Relaxed structures: GeO

Hydrostatic pressure was applied to GeO. The atoms and the lattice relaxed at each pressure.

GeO (Cmc21), unstable to distortion according to a learned potential, relaxed in LDA (CP2K):
{"group": "Cmc2_1", "cell": {"a": 4.386, "b": 4.645, "c": 10.779}, "sites": [["Ge", "4a", 0, 0.0646, 0.9996], ["Ge", "4a", 0, 0.4204, 0.7711], ["O", "4a", 0, 0.0149, 0.8219], ["O", "4a", 0, 0.4695, 0.949]]}

GeO (Cmc21), at 1 GPa, relaxed in rev-vdW-DF2 (VASP):
{"group": "Cmc2_1", "cell": {"a": 4.472, "b": 4.731, "c": 10.985}, "sites": [["Ge", "4a", 0, 0.0696, 0.9981], ["Ge", "4a", 0, 0.4298, 0.7726], ["O", "4a", 0, 0.0228, 0.8212], ["O", "4a", 0, 0.4766, 0.9495]]}

GeO (Cmc21), at 2 GPa, relaxed in rev-vdW-DF2 (VASP):
{"group": "Cmc2_1", "cell": {"a": 4.451, "b": 4.692, "c": 10.823}, "sites": [["Ge", "4a", 0, 0.0669, 0.0001], ["Ge", "4a", 0, 0.4304, 0.7707], ["O", "4a", 0, 0.0198, 0.8205], ["O", "4a", 0, 0.4773, 0.9503]]}

GeO (Cmc21), at 2 GPa, relaxed in LDA (CP2K):
{"group": "Cmc2_1", "cell": {"a": 4.351, "b": 4.58, "c": 10.528}, "sites": [["Ge", "4a", 0, 0.0689, 0.0028], ["Ge", "4a", 0, 0.4287, 0.768], ["O", "4a", 0, 0.0181, 0.8208], ["O", "4a", 0, 0.4795, 0.95]]}

GeO (Cmc21), at 4 GPa, relaxed in rev-vdW-DF2 (VASP):
{"group": "Cmc2_1", "cell": {"a": 4.413, "b": 4.626, "c": 10.6}, "sites": [["Ge", "4a", 0, 0.0753, 0.003], ["Ge", "4a", 0, 0.4442, 0.7679], ["O", "4a", 0, 0.0282, 0.8194], ["O", "4a", 0, 0.4922, 0.9512]]}

GeO (Cmc21), at 4 GPa, relaxed in LDA (CP2K):
{"group": "Cmc2_1", "cell": {"a": 4.32, "b": 4.53, "c": 10.356}, "sites": [["Ge", "4a", 0, 0.0807, 0.0052], ["Ge", "4a", 0, 0.4447, 0.7658], ["O", "4a", 0, 0.0305, 0.8199], ["O", "4a", 0, 0.4964, 0.9507]]}
